Relaxed structures: Al3B2As5

Biaxial strain was applied to Al3B2As5 in the (100) plane. Positive strain is tensile. Indices refer to the conventional cell of the ordered crystal (Imm2). On the cubic axes of the simpler crystal in which B and Al aren't told apart, (100) is of the type {110}. The atoms and the rest of the lattice relaxed, so that the only stress is the imposed one.

Al3B2As5 (Imm2), -3% biaxial strain in the (100) plane, relaxed in HSE06:
{"group": "Imm2", "cell": {"a": 3.778, "b": 18.127, "c": 5.274}, "sites": [["Al", "2a", 0, 0, 0.9963], ["Al", "4d", 0, 0.1998, 0.9985], ["As", "2b", 0, 0.5, 0.2157], ["As", "4d", 0, 0.1001, 0.2944], ["As", "4d", 0, 0.3142, 0.2257], ["B", "4d", 0, 0.406, 0.0004]]}

Al3B2As5 (Imm2), -3% biaxial strain in the (100) plane, relaxed in PBEsol:
{"group": "Imm2", "cell": {"a": 3.775, "b": 18.096, "c": 5.27}, "sites": [["Al", "2a", 0, 0, 0.9961], ["Al", "4d", 0, 0.1999, 0.9988], ["As", "2b", 0, 0.5, 0.215], ["As", "4d", 0, 0.1001, 0.2957], ["As", "4d", 0, 0.3147, 0.2254], ["B", "4d", 0, 0.4062, 0.9996]]}

Al3B2As5 (Imm2), -3% biaxial strain in the (100) plane, relaxed in r2SCAN:
{"group": "Imm2", "cell": {"a": 3.79, "b": 18.147, "c": 5.274}, "sites": [["Al", "2a", 0, 0, 0.9964], ["Al", "4d", 0, 0.1996, 0.9978], ["As", "2b", 0, 0.5, 0.217], ["As", "4d", 0, 0.1, 0.2933], ["As", "4d", 0, 0.3137, 0.226], ["B", "4d", 0, 0.4058, 0.0012]]}

Al3B2As5 (Imm2), -1.5% biaxial strain in the (100) plane, relaxed in HSE06:
{"group": "Imm2", "cell": {"a": 3.743, "b": 18.407, "c": 5.355}, "sites": [["Al", "2a", 0, 0, 0.9982], ["Al", "4d", 0, 0.1997, 0.0004], ["As", "2b", 0, 0.5, 0.2142], ["As", "4d", 0, 0.0999, 0.293], ["As", "4d", 0, 0.3141, 0.2238], ["B", "4d", 0, 0.4059, 0.0016]]}

Al3B2As5 (Imm2), -1.5% biaxial strain in the (100) plane, relaxed in PBEsol:
{"group": "Imm2", "cell": {"a": 3.737, "b": 18.376, "c": 5.352}, "sites": [["Al", "2a", 0, 0, 0.998], ["Al", "4d", 0, 0.1999, 0.0008], ["As", "2b", 0, 0.5, 0.2133], ["As", "4d", 0, 0.1, 0.294], ["As", "4d", 0, 0.3146, 0.2235], ["B", "4d", 0, 0.4061, 0.001]]}

Al3B2As5 (Imm2), -1.5% biaxial strain in the (100) plane, relaxed in r2SCAN:
{"group": "Imm2", "cell": {"a": 3.755, "b": 18.427, "c": 5.356}, "sites": [["Al", "2a", 0, 0, 0.9983], ["Al", "4d", 0, 0.1996, 0.9997], ["As", "2b", 0, 0.5, 0.2155], ["As", "4d", 0, 0.0999, 0.2918], ["As", "4d", 0, 0.3137, 0.2243], ["B", "4d", 0, 0.4058, 0.0024]]}

Al3B2As5 (Imm2), +1.5% biaxial strain in the (100) plane, relaxed in HSE06:
{"group": "Imm2", "cell": {"a": 3.69, "b": 18.968, "c": 5.518}, "sites": [["Al", "2a", 0, 0, 0.0011], ["Al", "4d", 0, 0.1994, 0.0026], ["As", "2b", 0, 0.5, 0.2121], ["As", "4d", 0, 0.0997, 0.2913], ["As", "4d", 0, 0.3139, 0.2209], ["B", "4d", 0, 0.4058, 0.0036]]}

Al3B2As5 (Imm2), +1.5% biaxial strain in the (100) plane, relaxed in PBEsol:
{"group": "Imm2", "cell": {"a": 3.68, "b": 18.936, "c": 5.515}, "sites": [["Al", "2a", 0, 0, 0.999], ["Al", "4d", 0, 0.1997, 0.9968], ["As", "2b", 0, 0.5, 0.789], ["As", "4d", 0, 0.0997, 0.7079], ["As", "4d", 0, 0.3144, 0.7796], ["B", "4d", 0, 0.406, 0.9967]]}

Al3B2As5 (Imm2), +1.5% biaxial strain in the (100) plane, relaxed in r2SCAN:
{"group": "Imm2", "cell": {"a": 3.702, "b": 18.989, "c": 5.519}, "sites": [["Al", "2b", 0, 0.5, 0.9989], ["Al", "4d", 0, 0.3007, 0.998], ["As", "2a", 0, 0, 0.7866], ["As", "4d", 0, 0.1866, 0.7784], ["As", "4d", 0, 0.4003, 0.7099], ["B", "4d", 0, 0.0944, 0.9959]]}

Al3B2As5 (Imm2), +3% biaxial strain in the (100) plane, relaxed in HSE06:
{"group": "Imm2", "cell": {"a": 3.67, "b": 19.248, "c": 5.6}, "sites": [["Al", "2a", 0, 0, 0.9978], ["Al", "4d", 0, 0.1992, 0.9969], ["As", "2b", 0, 0.5, 0.7886], ["As", "4d", 0, 0.0996, 0.709], ["As", "4d", 0, 0.3137, 0.7802], ["B", "4d", 0, 0.4057, 0.9957]]}

Al3B2As5 (Imm2), +3% biaxial strain in the (100) plane, relaxed in PBEsol:
{"group": "Imm2", "cell": {"a": 3.659, "b": 19.216, "c": 5.596}, "sites": [["Al", "2b", 0, 0.5, 0.0021], ["Al", "4d", 0, 0.3006, 0.0038], ["As", "2a", 0, 0, 0.2102], ["As", "4d", 0, 0.1858, 0.2191], ["As", "4d", 0, 0.4004, 0.2918], ["B", "4d", 0, 0.0941, 0.0042]]}

Al3B2As5 (Imm2), +3% biaxial strain in the (100) plane, relaxed in r2SCAN:
{"group": "Imm2", "cell": {"a": 3.682, "b": 19.269, "c": 5.6}, "sites": [["Al", "2b", 0, 0.5, 0.9978], ["Al", "4d", 0, 0.3009, 0.9974], ["As", "2a", 0, 0, 0.7872], ["As", "4d", 0, 0.1867, 0.7794], ["As", "4d", 0, 0.4004, 0.7102], ["B", "4d", 0, 0.0945, 0.9954]]}

Al3B2As5 (Imm2), +3% biaxial strain in the (100) plane, other dimensions held, relaxed in HSE06:
{"group": "Imm2", "cell": {"a": 3.714, "b": 19.248, "c": 5.6}, "sites": [["Al", "2b", 0, 0.5, 0.0016], ["Al", "4d", 0, 0.3009, 0.0019], ["As", "2a", 0, 0, 0.2123], ["As", "4d", 0, 0.1864, 0.2204], ["As", "4d", 0, 0.4004, 0.2913], ["B", "4d", 0, 0.0944, 0.0045]]}

Al3B2As5 (Imm2), +3% biaxial strain in the (100) plane, other dimensions held, relaxed in PBEsol:
{"group": "Imm2", "cell": {"a": 3.706, "b": 19.216, "c": 5.596}, "sites": [["Al", "2a", 0, 0, 0.0014], ["Al", "4d", 0, 0.1993, 0.0025], ["As", "2b", 0, 0.5, 0.2111], ["As", "4d", 0, 0.0996, 0.2921], ["As", "4d", 0, 0.3141, 0.2198], ["B", "4d", 0, 0.4059, 0.0044]]}

Al3B2As5 (Imm2), +3% biaxial strain in the (100) plane, other dimensions held, relaxed in r2SCAN:
{"group": "Imm2", "cell": {"a": 3.726, "b": 19.269, "c": 5.6}, "sites": [["Al", "2b", 0, 0.5, 0.9984], ["Al", "4d", 0, 0.301, 0.9986], ["As", "2a", 0, 0, 0.7864], ["As", "4d", 0, 0.1868, 0.7788], ["As", "4d", 0, 0.4004, 0.7101], ["B", "4d", 0, 0.0945, 0.9951]]}
